Relaxed structures: PdAsO4

In PdAsO4, one As atom in 6 was replaced by Sn or Pb. All runs used one cell of 36 atoms, in which the atoms and the lattice relaxed.

PdAsO4 (I41md), relaxed in PBEsol:
{"group": "I4_1md", "cell": {"a": 6.508, "c": 5.966}, "sites": [["As", "4a", 0, 0, 0.5098], ["O", "8b", 0, 0.3114, 0.5233], ["O", "8b", 0, 0.3121, 0.9874], ["Pd", "4a", 0, 0, 0.0003]]}

PdAsO4 (I41md), relaxed in HSE06:
{"group": "I4_1md", "cell": {"a": 6.596, "c": 5.834}, "sites": [["As", "4a", 0, 0, 0.5088], ["O", "8b", 0, 0.3158, 0.5271], ["O", "8b", 0, 0.3185, 0.9842], ["Pd", "4a", 0, 0, 0]]}

PdAsO4 (I41md), relaxed in HSE12:
{"group": "I4_1md", "cell": {"a": 6.576, "c": 5.812}, "sites": [["As", "4a", 0, 0, 0.5087], ["O", "8b", 0, 0.3158, 0.5277], ["O", "8b", 0, 0.3192, 0.9839], ["Pd", "4a", 0, 0, 0.9997]]}

Sn substituting for As in PdAsO4 (I41md), 1 in 6, relaxed in r2SCAN:
36
Lattice="-6.5575 0 0 0 -6.4668 0 3.2787 -3.2334 9.0206" pbc="T T T"
O -4.46 -6.467 1.287
O -2.098 -6.467 1.287
Sn 0 -6.467 1.483
Pd -3.279 -3.233 1.508
O -5.361 -3.233 1.6
O -1.196 -3.233 1.6
Pd -3.279 -6.467 3.005
O 0 -5.135 3.02
As 0 -3.233 2.997
O 0 -1.332 3.02
O -3.279 -4.437 3.093
O -3.279 -2.03 3.093
As -3.279 -3.233 4.443
O -1.259 -3.233 4.392
O 1.259 -3.233 4.392
O -4.488 -6.467 4.606
O -2.069 -6.467 4.606
Pd 0 -6.467 4.587
O -3.279 -8.478 5.837
O -3.279 -4.456 5.837
As -3.279 -6.467 5.937
Pd 0 -3.233 6.032
O 0 -7.679 6.143
O 0 -5.255 6.143
O -2.057 -6.467 7.316
O 2.057 -6.467 7.316
As 0 -6.467 7.479
Pd -3.279 -3.233 7.454
O -1.21 -3.233 7.605
O 1.21 -3.233 7.605
O 0 -7.674 8.854
O 0 -5.26 8.854
O -3.279 -8.423 8.967
Pd -3.279 -6.467 8.977
O -3.279 -4.511 8.967
As 0 -3.233 8.955

Sn substituting for As in PdAsO4 (I41md), 1 in 6, relaxed in PBEsol:
36
Lattice="-6.5503 0 0 0 -6.4715 0 3.2752 -3.2357 9.029" pbc="T T T"
O -4.454 -6.471 1.319
O -2.096 -6.471 1.319
Sn 0 -6.471 1.483
Pd -3.275 -3.236 1.503
O -5.347 -3.236 1.582
O -1.203 -3.236 1.582
Pd -3.275 -6.471 2.998
O 0 -5.148 3.032
As 0 -3.236 2.997
O 0 -1.324 3.032
O -3.275 -4.45 3.077
O -3.275 -2.022 3.077
As -3.275 -3.236 4.445
O -1.254 -3.236 4.41
O 1.254 -3.236 4.41
O -4.495 -6.471 4.591
O -2.056 -6.471 4.591
Pd 0 -6.471 4.583
O -3.275 -8.48 5.863
As -3.275 -6.471 5.943
O -3.275 -4.463 5.863
Pd 0 -3.236 6.029
O 0 -7.696 6.129
O 0 -5.247 6.129
O -2.05 -6.471 7.349
O 2.05 -6.471 7.349
As 0 -6.471 7.486
Pd -3.275 -3.236 7.456
O -1.222 -3.236 7.596
O 1.222 -3.236 7.596
O 0 -7.685 8.889
O 0 -5.258 8.889
O -3.275 -8.428 8.966
Pd -3.275 -6.471 8.981
O -3.275 -4.515 8.966
As 0 -3.236 8.963

Sn substituting for As in PdAsO4 (I41md), 1 in 6, relaxed in HSE06:
36
Lattice="-6.6977 0 0 0 -6.3986 0 3.3489 -3.1993 8.8951" pbc="T T T"
O -4.541 -6.399 1.28
O -2.157 -6.399 1.28
Sn 0 -6.399 1.461
Pd -3.349 -3.199 1.462
O -5.529 -3.199 1.566
O -1.168 -3.199 1.566
Pd -3.349 -6.399 2.984
O 0 -5.085 2.989
O -3.349 -4.393 3.037
As 0 -3.199 2.96
O -3.349 -2.006 3.037
O 0 -1.314 2.989
O -1.273 -3.199 4.332
O 1.273 -3.199 4.332
As -3.349 -3.199 4.378
O -4.541 -6.399 4.529
O -2.157 -6.399 4.529
Pd 0 -6.399 4.515
O -3.349 -8.392 5.741
O -3.349 -4.405 5.741
As -3.349 -6.399 5.858
Pd 0 -3.199 5.975
O 0 -7.604 6.06
O 0 -5.194 6.06
O -2.12 -6.399 7.214
O 2.12 -6.399 7.214
Pd -3.349 -3.199 7.335
As 0 -6.399 7.378
O -1.193 -3.199 7.504
O 1.193 -3.199 7.504
O 0 -7.587 8.734
O 0 -5.21 8.734
O -3.349 -8.334 8.839
O -3.349 -4.464 8.839
Pd -3.349 -6.399 8.868
As 0 -3.199 8.852

Pb substituting for As in PdAsO4 (I41md), 1 in 6, relaxed in r2SCAN:
36
Lattice="-6.6226 0 0 0 -6.4982 0 3.3113 -3.2491 9.043" pbc="T T T"
O -4.463 -6.498 1.27
O -2.159 -6.498 1.27
Pb 0 -6.498 1.506
Pd -3.311 -3.249 1.509
O -5.43 -3.249 1.609
O -1.193 -3.249 1.609
Pd -3.311 -6.498 3.006
As 0 -3.249 3.024
O 0 -5.13 3.121
O -3.311 -4.455 3.093
O -3.311 -2.043 3.093
O 0 -1.369 3.121
As -3.311 -3.249 4.447
O -1.278 -3.249 4.417
O 1.278 -3.249 4.417
O -4.526 -6.498 4.616
O -2.096 -6.498 4.616
Pd 0 -6.498 4.643
O -3.311 -8.52 5.833
O -3.311 -4.476 5.833
As -3.311 -6.498 5.941
Pd 0 -3.249 6.046
O 0 -7.717 6.184
O 0 -5.28 6.184
O -2.09 -6.498 7.323
O 2.09 -6.498 7.323
Pd -3.311 -3.249 7.435
As 0 -6.498 7.514
O -1.214 -3.249 7.615
O 1.214 -3.249 7.615
O -3.311 -8.448 8.918
O 0 -7.705 8.878
O 0 -5.292 8.878
O -3.311 -4.548 8.918
Pd -3.311 -6.498 8.979
As 0 -3.249 8.958

Pb substituting for As in PdAsO4 (I41md), 1 in 6, relaxed in PBEsol:
36
Lattice="-6.6089 0 0 0 -6.5007 0 3.3045 -3.2504 9.0547" pbc="T T T"
O -4.452 -6.501 1.304
O -2.157 -6.501 1.304
Pb 0 -6.501 1.505
Pd -3.304 -3.25 1.505
O -5.408 -3.25 1.59
O -1.201 -3.25 1.59
Pd -3.304 -6.501 3.002
As 0 -3.25 3.025
O 0 -5.141 3.133
O -3.304 -4.466 3.08
O -3.304 -2.034 3.08
O 0 -1.36 3.133
O -1.272 -3.25 4.437
O 1.272 -3.25 4.437
As -3.304 -3.25 4.45
O -4.528 -6.501 4.606
O -2.081 -6.501 4.606
Pd 0 -6.501 4.641
O -3.304 -8.52 5.861
As -3.304 -6.501 5.949
O -3.304 -4.482 5.861
Pd 0 -3.25 6.046
O 0 -7.732 6.172
O 0 -5.27 6.172
O -2.08 -6.501 7.356
O 2.08 -6.501 7.356
Pd -3.304 -3.25 7.441
As 0 -6.501 7.523
O -1.226 -3.25 7.609
O 1.226 -3.25 7.609
O -3.304 -8.45 8.92
O 0 -7.713 8.915
O 0 -5.288 8.915
O -3.304 -4.552 8.92
Pd -3.304 -6.501 8.985
As 0 -3.25 8.97

Pb substituting for As in PdAsO4 (I41md), 1 in 6, relaxed in HSE06:
36
Lattice="-6.7642 0 0 0 -6.4258 0 3.3821 -3.2129 8.9193" pbc="T T T"
O -4.551 -6.426 1.272
O -2.214 -6.426 1.272
Pb 0 -6.426 1.479
Pd -3.382 -3.213 1.463
O -5.599 -3.213 1.573
O -1.165 -3.213 1.573
Pd -3.382 -6.426 2.988
O -3.382 -4.409 3.04
As 0 -3.213 2.986
O -3.382 -2.017 3.04
O 0 -5.079 3.076
O 0 -1.347 3.076
As -3.382 -3.213 4.383
O -1.287 -3.213 4.359
O 1.287 -3.213 4.359
O -4.577 -6.426 4.536
O -2.187 -6.426 4.536
Pd 0 -6.426 4.569
O -3.382 -8.428 5.737
O -3.382 -4.424 5.737
As -3.382 -6.426 5.863
Pd 0 -3.213 5.996
O 0 -7.636 6.101
O 0 -5.215 6.101
O -2.157 -6.426 7.223
O 2.157 -6.426 7.223
Pd -3.382 -3.213 7.317
As 0 -6.426 7.413
O -1.195 -3.213 7.521
O 1.195 -3.213 7.521
O -3.382 -8.355 8.797
O 0 -7.614 8.759
O 0 -5.238 8.759
O -3.382 -4.496 8.797
Pd -3.382 -6.426 8.871
As 0 -3.213 8.866

Pb substituting for As in PdAsO4 (I41md), 1 in 6, relaxed in HSE12:
36
Lattice="-6.7861 0 0 0 -6.382 0 3.3931 -3.191 8.8837" pbc="T T T"
O -4.563 -6.382 1.27
O -2.223 -6.382 1.27
Pb 0 -6.382 1.472
Pd -3.393 -3.191 1.451
O -5.631 -3.191 1.563
O -1.155 -3.191 1.563
Pd -3.393 -6.382 2.986
O -3.393 -4.383 3.03
As 0 -3.191 2.974
O -3.393 -1.999 3.03
O 0 -5.039 3.058
O 0 -1.343 3.058
O -1.287 -3.191 4.345
O 1.287 -3.191 4.345
As -3.393 -3.191 4.365
O -4.575 -6.382 4.515
O -2.211 -6.382 4.515
Pd 0 -6.382 4.546
O -3.393 -8.366 5.709
O -3.393 -4.398 5.709
As -3.393 -6.382 5.841
Pd 0 -3.191 5.984
O 0 -7.588 6.08
O 0 -5.176 6.08
O -2.167 -6.382 7.191
O 2.167 -6.382 7.191
Pd -3.393 -3.191 7.283
As 0 -6.382 7.382
O -1.185 -3.191 7.497
O 1.185 -3.191 7.497
O 0 -7.565 8.716
O 0 -5.199 8.716
O -3.393 -8.298 8.763
Pd -3.393 -6.382 8.841
O -3.393 -4.466 8.763
As 0 -3.191 8.84
